Relaxed structures: TiMnO4

One point defect at a time was put into TiMnO4: Ti vacancy; Ti-on-Mn antisite. The perfect cell has 36 atoms. Its lattice was held, and the atoms relaxed.

TiMnO4 (Cccm), spin-polarized, relaxed in r2SCAN:
{"group": "Cccm", "cell": {"a": 5.385, "b": 8.626, "c": 5.601}, "sites": [["Mn", "4a", 0, 0, 0.25], ["O", "8h", 0, 0.2199, 0.25], ["O", "8l", 0.2333, 0.0219, 0.5], ["Ti", "4f", 0.25, 0.25, 0.5]]}

TiMnO4 (Cccm), spin-polarized, relaxed in PBEsol:
{"group": "Cccm", "cell": {"a": 5.38, "b": 8.572, "c": 5.581}, "sites": [["Mn", "4a", 0, 0, 0.25], ["O", "8h", 0, 0.2208, 0.25], ["O", "8l", 0.2335, 0.0209, 0.5], ["Ti", "4f", 0.25, 0.25, 0.5]]}

A neutral Ti vacancy in TiMnO4 (Cccm), 36-atom cell, spin-polarized, relaxed in r2SCAN:
{"group": "P-1", "cell": {"a": 7.565, "b": 7.565, "c": 7.77, "alpha": 73.32, "beta": 73.32, "gamma": 69.52}, "sites": [["Mn", "2i", 0.0787, 0.0902, 0.0836], ["Mn", "2i", 0.2621, 0.2385, 0.256], ["Mn", "2i", 0.4336, 0.3837, 0.4264], ["O", "2i", 0.0343, 0.48, 0.244], ["O", "2i", 0.0519, 0.1017, 0.8451], ["O", "2i", 0.0658, 0.1184, 0.3218], ["O", "2i", 0.1425, 0.6958, 0.9122], ["O", "2i", 0.1973, 0.6393, 0.4203], ["O", "2i", 0.2637, 0.259, 0.4858], ["O", "2i", 0.2639, 0.2261, 0.0123], ["O", "2i", 0.3016, 0.8673, 0.0831], ["O", "2i", 0.3641, 0.7917, 0.5771], ["O", "2i", 0.3985, 0.4282, 0.188], ["O", "2i", 0.4032, 0.4382, 0.6531], ["O", "2i", 0.4629, 0.0349, 0.2448], ["Ti", "1d", 0.5, 0, 0], ["Ti", "2i", 0.1542, 0.6393, 0.6866], ["Ti", "2i", 0.1744, 0.6738, 0.1845]]}

A neutral Ti vacancy in TiMnO4 (Cccm), 36-atom cell, spin-polarized, relaxed in PBEsol:
{"group": "P-1", "cell": {"a": 7.534, "b": 7.534, "c": 7.752, "alpha": 73.41, "beta": 73.41, "gamma": 69.34}, "sites": [["Mn", "2i", 0.0793, 0.0908, 0.083], ["Mn", "2i", 0.2632, 0.2371, 0.2579], ["Mn", "2i", 0.4323, 0.3835, 0.4268], ["O", "2i", 0.0334, 0.4805, 0.2432], ["O", "2i", 0.0534, 0.0998, 0.8452], ["O", "2i", 0.0676, 0.1179, 0.3213], ["O", "2i", 0.1421, 0.6959, 0.9134], ["O", "2i", 0.1956, 0.6414, 0.4207], ["O", "2i", 0.2637, 0.2267, 0.0114], ["O", "2i", 0.2641, 0.2576, 0.4841], ["O", "2i", 0.3031, 0.8666, 0.0825], ["O", "2i", 0.3636, 0.7909, 0.5785], ["O", "2i", 0.3964, 0.4281, 0.1881], ["O", "2i", 0.4033, 0.4366, 0.6527], ["O", "2i", 0.4612, 0.0346, 0.2463], ["Ti", "1d", 0.5, 0, 0], ["Ti", "2i", 0.156, 0.6387, 0.6867], ["Ti", "2i", 0.172, 0.6743, 0.1861]]}

A neutral Ti-on-Mn antisite in TiMnO4 (Cccm), 36-atom cell, spin-polarized, relaxed in r2SCAN:
36
Lattice="-4.3901 -2.6927 5.5412 4.2349 -2.6927 5.6607 -0.0776 5.3854 5.6009" pbc="T T T"
Mn -0.019 -0.01 1.406
O 0.117 -1.266 2.81
O -0.258 1.245 2.789
O -1.995 0 4.174
Mn -0.102 0 4.2
O 1.79 0 4.226
O -0.297 -1.245 5.606
O 0.078 1.266 5.596
Ti 2.041 1.364 5.606
O -0.219 4.133 5.588
Ti -2.268 -1.25 5.667
O -2.525 -2.685 6.99
O 2.317 -2.723 7.011
O -1.996 0.03 6.998
Mn -0.096 0.01 6.995
O 1.788 -0.008 7.005
Ti 2.008 -1.443 8.335
O 0.057 -1.263 8.383
O -0.258 1.253 8.41
Ti -2.201 1.469 8.457
Ti 2.001 4.021 8.455
O -2.007 0.024 9.78
Mn -0.121 -0.023 9.789
O 1.781 -0.047 9.807
O -2.532 2.739 9.789
O 2.305 2.669 9.831
Ti 2.075 1.223 11.148
O 0.018 -4.123 11.225
O -0.395 -1.291 11.17
O 0.117 1.256 11.162
O -2.127 0 12.575
Ti -0.173 0 12.602
O 1.81 0 12.63
O 0.077 -1.256 14.049
O -0.435 1.291 14.027
Mn -0.199 0.023 15.415

A neutral Ti-on-Mn antisite in TiMnO4 (Cccm), 36-atom cell, spin-polarized, relaxed in PBEsol:
36
Lattice="-4.3627 -2.6901 5.5216 4.208 -2.6901 5.6403 -0.0773 5.3802 5.581" pbc="T T T"
Mn -0.019 -0.008 1.4
O 0.104 -1.266 2.799
O -0.252 1.246 2.78
O -1.994 0 4.159
Mn -0.105 0 4.185
O 1.782 0 4.211
O -0.29 -1.246 5.586
O 0.066 1.266 5.577
Ti 2.023 1.364 5.586
O -0.204 4.131 5.567
Ti -2.258 -1.243 5.652
O -2.503 -2.68 6.966
O 2.295 -2.725 6.979
O -1.991 0.035 6.98
Mn -0.096 0.008 6.972
O 1.783 -0.01 6.979
Ti 1.991 -1.447 8.3
O 0.046 -1.262 8.357
O -0.243 1.249 8.382
Ti -2.179 1.474 8.432
Ti 1.984 4.016 8.425
O -2.001 0.025 9.748
O 1.778 -0.053 9.769
Mn -0.119 -0.024 9.761
O -2.508 2.743 9.758
O 2.284 2.665 9.793
O -0.387 -1.296 11.132
Ti 2.071 1.216 11.104
O 0.115 1.26 11.123
O 0.007 -4.119 11.181
O -2.123 0 12.53
Ti -0.17 0 12.557
O 1.81 0 12.585
O 0.075 -1.26 13.999
O -0.427 1.296 13.976
Mn -0.197 0.024 15.353
